Relaxed structures: CaMgRh2N2

In CaMgRh2N2, every N atom was replaced by C or O. Each began in the structure of CaMgRh2N2, and the atoms and the lattice relaxed within its symmetry.

CaMgRh2N2 (Fmmm), relaxed in PBEsol (our DFT code):
{"group": "Fmmm", "cell": {"a": 7.437, "b": 7.445, "c": 12.275}, "sites": [["Ca", "8i", 0, 0, 0.3754], ["Mg", "8i", 0, 0, 0.1226], ["N", "8c", 0, 0.25, 0.25], ["N", "8g", 0.228, 0, 0], ["Rh", "8e", 0.25, 0.25, 0], ["Rh", "8f", 0.25, 0.25, 0.25]]}

CaMgRh2N2 (Fmmm), relaxed in MS-PBEl (VASP):
{"group": "Fmmm", "cell": {"a": 7.475, "b": 7.498, "c": 12.619}, "sites": [["Ca", "8i", 0, 0, 0.3753], ["Mg", "8i", 0, 0, 0.1218], ["N", "8c", 0, 0.25, 0.25], ["N", "8g", 0.2267, 0, 0], ["Rh", "8e", 0.25, 0.25, 0], ["Rh", "8f", 0.25, 0.25, 0.25]]}

CaMgRh2N2 (Fmmm), relaxed in AM05 (SIESTA):
{"group": "Fmmm", "cell": {"a": 7.464, "b": 7.467, "c": 12.303}, "sites": [["Ca", "8i", 0, 0, 0.3754], ["Mg", "8i", 0, 0, 0.1232], ["N", "8c", 0, 0.25, 0.25], ["N", "8g", 0.2294, 0, 0], ["Rh", "8e", 0.25, 0.25, 0], ["Rh", "8f", 0.25, 0.25, 0.25]]}

CaMgRh2C2 (Fmmm), unstable to distortion according to a learned potential, relaxed in r2SCAN (our DFT code):
{"group": "Fmmm", "cell": {"a": 7.64, "b": 7.651, "c": 12.206}, "sites": [["C", "8d", 0.25, 0, 0.25], ["C", "8h", 0, 0.2298, 0], ["Ca", "8i", 0, 0, 0.376], ["Mg", "8i", 0, 0, 0.1241], ["Rh", "8e", 0.25, 0.25, 0], ["Rh", "8f", 0.25, 0.25, 0.25]]}

CaMgRh2C2 (Fmmm), unstable to distortion according to a learned potential, relaxed in MS-PBEl (VASP):
{"group": "Fmmm", "cell": {"a": 7.677, "b": 7.684, "c": 12.275}, "sites": [["C", "8d", 0.25, 0, 0.25], ["C", "8h", 0, 0.2307, 0.5], ["Ca", "8i", 0, 0, 0.124], ["Mg", "8i", 0, 0, 0.3761], ["Rh", "8e", 0.25, 0.25, 0], ["Rh", "8f", 0.25, 0.25, 0.25]]}

CaMgRh2C2 (Fmmm), unstable to distortion according to a learned potential, relaxed in HISS (our DFT code):
{"group": "Fmmm", "cell": {"a": 7.604, "b": 7.612, "c": 12.148}, "sites": [["C", "8d", 0.25, 0, 0.25], ["C", "8h", 0, 0.233, 0.5], ["Ca", "8i", 0, 0, 0.1245], ["Mg", "8i", 0, 0, 0.3763], ["Rh", "8e", 0.25, 0.25, 0], ["Rh", "8f", 0.25, 0.25, 0.25]]}

CaMgRh2C2 (Fmmm), unstable to distortion according to a learned potential, relaxed in AM05 (SIESTA):
{"group": "Fmmm", "cell": {"a": 7.637, "b": 7.645, "c": 12.085}, "sites": [["C", "8d", 0.25, 0, 0.25], ["C", "8h", 0, 0.2327, 0], ["Ca", "8i", 0, 0, 0.3755], ["Mg", "8i", 0, 0, 0.1241], ["Rh", "8e", 0.25, 0.25, 0], ["Rh", "8f", 0.25, 0.25, 0.25]]}

CaMgRh2O2 (Fmmm), unstable to distortion according to a learned potential, relaxed in r2SCAN (our DFT code):
{"group": "Fmmm", "cell": {"a": 6.904, "b": 8.384, "c": 11.831}, "sites": [["Ca", "8i", 0, 0, 0.1263], ["Mg", "8i", 0, 0, 0.3696], ["O", "8d", 0.25, 0, 0.25], ["O", "8h", 0, 0.1492, 0.5], ["Rh", "8e", 0.25, 0.25, 0], ["Rh", "8f", 0.25, 0.25, 0.25]]}

CaMgRh2O2 (Fmmm), unstable to distortion according to a learned potential, relaxed in MS-PBEl (VASP):
{"group": "Fmmm", "cell": {"a": 6.993, "b": 8.361, "c": 12.017}, "sites": [["Ca", "8i", 0, 0, 0.1261], ["Mg", "8i", 0, 0, 0.3705], ["O", "8d", 0.25, 0, 0.25], ["O", "8h", 0, 0.1523, 0.5], ["Rh", "8e", 0.25, 0.25, 0], ["Rh", "8f", 0.25, 0.25, 0.25]]}

CaMgRh2O2 (Fmmm), unstable to distortion according to a learned potential, relaxed in HSE06 (our DFT code):
{"group": "Fmmm", "cell": {"a": 6.935, "b": 8.334, "c": 11.857}, "sites": [["Ca", "8i", 0, 0, 0.1275], ["Mg", "8i", 0, 0, 0.3718], ["O", "8d", 0.25, 0, 0.25], ["O", "8h", 0, 0.1524, 0.5], ["Rh", "8e", 0.25, 0.25, 0], ["Rh", "8f", 0.25, 0.25, 0.25]]}

CaMgRh2O2 (Fmmm), unstable to distortion according to a learned potential, relaxed in HISS (our DFT code):
{"group": "Fmmm", "cell": {"a": 6.945, "b": 8.349, "c": 11.837}, "sites": [["Ca", "8i", 0, 0, 0.372], ["Mg", "8i", 0, 0, 0.1268], ["O", "8d", 0.25, 0, 0.25], ["O", "8h", 0, 0.1523, 0], ["Rh", "8e", 0.25, 0.25, 0], ["Rh", "8f", 0.25, 0.25, 0.25]]}

CaMgRh2O2 (Fmmm), unstable to distortion according to a learned potential, relaxed in AM05 (SIESTA):
{"group": "Fmmm", "cell": {"a": 7.126, "b": 8.029, "c": 11.923}, "sites": [["Ca", "8i", 0, 0, 0.1263], ["Mg", "8i", 0, 0, 0.3701], ["O", "8d", 0.25, 0, 0.25], ["O", "8h", 0, 0.1629, 0.5], ["Rh", "8e", 0.25, 0.25, 0], ["Rh", "8f", 0.25, 0.25, 0.25]]}

CaMgRh2C2 (Fmmm), held on the lattice of CaMgRh2N2, relaxed in PBEsol (our DFT code):
{"group": "Fmmm", "cell": {"a": 7.437, "b": 7.445, "c": 12.275}, "sites": [["C", "8c", 0, 0.25, 0.25], ["C", "8g", 0.2284, 0, 0], ["Ca", "8i", 0, 0, 0.3764], ["Mg", "8i", 0, 0, 0.1255], ["Rh", "8e", 0.25, 0.25, 0], ["Rh", "8f", 0.25, 0.25, 0.25]]}

CaMgRh2C2 (Fmmm), held on the lattice of CaMgRh2N2, relaxed in r2SCAN (our DFT code):
{"group": "Fmmm", "cell": {"a": 7.47, "b": 7.478, "c": 12.384}, "sites": [["C", "8c", 0, 0.25, 0.25], ["C", "8g", 0.2266, 0, 0], ["Ca", "8i", 0, 0, 0.3766], ["Mg", "8i", 0, 0, 0.1255], ["Rh", "8e", 0.25, 0.25, 0], ["Rh", "8f", 0.25, 0.25, 0.25]]}

CaMgRh2C2 (Fmmm), held on the lattice of CaMgRh2N2, relaxed in MS-PBEl (VASP):
{"group": "Fmmm", "cell": {"a": 7.475, "b": 7.498, "c": 12.619}, "sites": [["C", "8c", 0, 0.25, 0.25], ["C", "8g", 0.2274, 0, 0], ["Ca", "8i", 0, 0, 0.3764], ["Mg", "8i", 0, 0, 0.1254], ["Rh", "8e", 0.25, 0.25, 0], ["Rh", "8f", 0.25, 0.25, 0.25]]}

CaMgRh2C2 (Fmmm), held on the lattice of CaMgRh2N2, relaxed in HISS (our DFT code):
{"group": "Fmmm", "cell": {"a": 7.393, "b": 7.417, "c": 12.521}, "sites": [["C", "8c", 0, 0.25, 0.25], ["C", "8g", 0.2303, 0, 0.5], ["Ca", "8i", 0, 0, 0.1241], ["Mg", "8i", 0, 0, 0.3748], ["Rh", "8e", 0.25, 0.25, 0], ["Rh", "8f", 0.25, 0.25, 0.25]]}

CaMgRh2C2 (Fmmm), held on the lattice of CaMgRh2N2, relaxed in AM05 (SIESTA):
{"group": "Fmmm", "cell": {"a": 7.464, "b": 7.468, "c": 12.302}, "sites": [["C", "8c", 0, 0.25, 0.25], ["C", "8g", 0.2295, 0, 0.5], ["Ca", "8i", 0, 0, 0.1239], ["Mg", "8i", 0, 0, 0.3747], ["Rh", "8e", 0.25, 0.25, 0], ["Rh", "8f", 0.25, 0.25, 0.25]]}
